Relaxed structures: ScBiSb2Se6

In a sheet of ScBiSb2Se6, one Sc atom in 4 was replaced by Mn or Cd. All runs used one cell of 40 atoms, in which the atoms and the in-plane lattice relaxed.

Mn substituting for Sc in a sheet of ScBiSb2Se6, 1 in 4, spin-polarized, relaxed in r2SCAN:
40
Lattice="7.9706 7.1198 0 -7.9706 7.1198 0 0 0 19.7611" pbc="T T F"
Se -5.974 5.925 6.43
Se 5.974 5.925 6.43
Se 0 2.438 6.514
Se -2.015 5.889 6.478
Se 2.015 5.889 6.478
Se -3.998 9.61 6.503
Se 0 9.599 6.504
Se 3.998 9.61 6.503
Sb -4.006 4.758 7.872
Sb 4.006 4.758 7.872
Sb 0 11.881 7.853
Sb 0 4.783 7.951
Sb -5.991 8.42 8.114
Sb 5.991 8.42 8.114
Sb -1.986 8.378 8.157
Sb 1.986 8.378 8.157
Se 0 7.196 9.812
Se 0 0.174 9.919
Se -3.968 7.298 9.917
Se 3.968 7.298 9.917
Se -1.992 3.395 9.987
Se 1.992 3.395 9.987
Se -1.905 10.458 10.048
Se 1.905 10.458 10.048
Mn 0 9.473 11.593
Sc 0 2.293 11.668
Sc -3.957 9.426 11.654
Sc 3.957 9.426 11.654
Bi -5.993 5.926 11.909
Bi -1.981 5.92 11.871
Bi 1.981 5.92 11.871
Bi 5.993 5.926 11.909
Se -1.844 8.451 13.043
Se 1.844 8.451 13.043
Se -5.95 8.393 13.141
Se 5.95 8.393 13.141
Se 0 4.539 13.254
Se -3.974 4.559 13.259
Se 3.974 4.559 13.259
Se 0 11.679 13.253

Mn substituting for Sc in a sheet of ScBiSb2Se6, 1 in 4, spin-polarized, relaxed in PBEsol:
40
Lattice="7.9003 6.9777 0 -7.9003 6.9777 0 0 0 19.7611" pbc="T T F"
Se 0 2.364 6.499
Se -5.92 5.82 6.501
Se -2.008 5.782 6.532
Se 2.008 5.782 6.532
Se 5.92 5.82 6.501
Se -3.954 9.39 6.5
Se 0 9.376 6.498
Se 3.954 9.39 6.5
Sb -3.973 4.651 8.001
Sb 3.973 4.651 8.001
Sb 0 11.629 7.989
Sb 0 4.689 8.059
Sb -5.941 8.198 8.067
Sb -1.973 8.169 8.097
Sb 1.973 8.169 8.097
Sb 5.941 8.198 8.067
Se 0 7.061 9.848
Se 0 0.135 9.907
Se -3.94 7.12 9.908
Se 3.94 7.12 9.908
Se -1.972 3.371 9.979
Se 1.972 3.371 9.979
Se -1.879 10.296 10.028
Se 1.879 10.296 10.028
Mn 0 9.318 11.538
Sc -3.921 9.262 11.631
Sc 3.921 9.262 11.631
Sc 0 2.268 11.654
Bi -1.96 5.799 11.848
Bi 1.96 5.799 11.848
Bi -5.932 5.805 11.878
Bi 5.932 5.805 11.878
Se -1.789 8.356 12.975
Se 1.789 8.356 12.975
Se -5.894 8.279 13.113
Se 5.894 8.279 13.113
Se 0 11.375 13.198
Se -3.943 4.446 13.26
Se 0 4.428 13.262
Se 3.943 4.446 13.26

Cd substituting for Sc in a sheet of ScBiSb2Se6, 1 in 4, relaxed in r2SCAN:
40
Lattice="8.0806 7.0571 0 -8.0806 7.0571 0 0 0 19.7611" pbc="T T F"
Se -1.959 5.926 6.422
Se 1.959 5.926 6.422
Se 0 2.444 6.476
Se -6.07 5.797 6.505
Se 6.07 5.797 6.505
Se -4.063 9.491 6.469
Se 0 9.47 6.477
Se 4.063 9.491 6.469
Sb 0 4.884 7.868
Sb 0 11.718 7.929
Sb -4.123 4.617 8.015
Sb 4.123 4.617 8.015
Sb -2.009 8.226 8.038
Sb 2.009 8.226 8.038
Sb -6.09 8.329 8.04
Sb 6.09 8.329 8.04
Se 0 7.203 9.789
Se 0 0.163 9.881
Se -1.995 3.377 9.932
Se 1.995 3.377 9.932
Se -4.062 7.205 9.871
Se 4.062 7.205 9.871
Se -2.182 10.479 9.862
Se 2.182 10.479 9.862
Sc 0 2.294 11.609
Sc -4.092 9.362 11.584
Sc 4.092 9.362 11.584
Bi -6.066 5.872 11.845
Bi -2.034 5.886 11.823
Bi 2.034 5.886 11.823
Bi 6.066 5.872 11.845
Cd 0 9.345 12.615
Se -6.078 8.347 13.07
Se 6.078 8.347 13.07
Se -4.023 4.511 13.198
Se 0 4.536 13.189
Se 4.023 4.511 13.198
Se -2.27 8.236 13.227
Se 2.27 8.236 13.227
Se 0 11.851 13.452

Cd substituting for Sc in a sheet of ScBiSb2Se6, 1 in 4, relaxed in PBEsol:
40
Lattice="7.967 6.9608 0 -7.967 6.9608 0 0 0 19.7611" pbc="T T F"
Se 0 2.379 6.456
Se -5.973 5.756 6.522
Se -1.956 5.818 6.468
Se 1.956 5.818 6.468
Se 5.973 5.756 6.522
Se 0 9.349 6.488
Se -3.995 9.352 6.461
Se 3.995 9.352 6.461
Sb -4.013 4.592 8.049
Sb 4.013 4.592 8.049
Sb 0 4.779 7.989
Sb -1.991 8.132 8.038
Sb 1.991 8.132 8.038
Sb -6 8.173 7.992
Sb 6 8.173 7.992
Sb 0 11.566 8.028
Se 0 7.063 9.809
Se 0 0.135 9.863
Se -1.966 3.36 9.919
Se 1.966 3.36 9.919
Se -4.007 7.089 9.859
Se 4.007 7.089 9.859
Se -2.099 10.342 9.885
Se 2.099 10.342 9.885
Sc 0 2.273 11.579
Sc -4.018 9.245 11.564
Sc 4.018 9.245 11.564
Bi -5.981 5.789 11.823
Bi -2.004 5.798 11.795
Bi 2.004 5.798 11.795
Bi 5.981 5.789 11.823
Cd 0 9.236 12.57
Se -5.989 8.269 13.043
Se 5.989 8.269 13.043
Se -3.974 4.418 13.195
Se 0 4.436 13.18
Se 3.974 4.418 13.195
Se -2.251 8.141 13.216
Se 2.251 8.141 13.216
Se 0 11.706 13.462
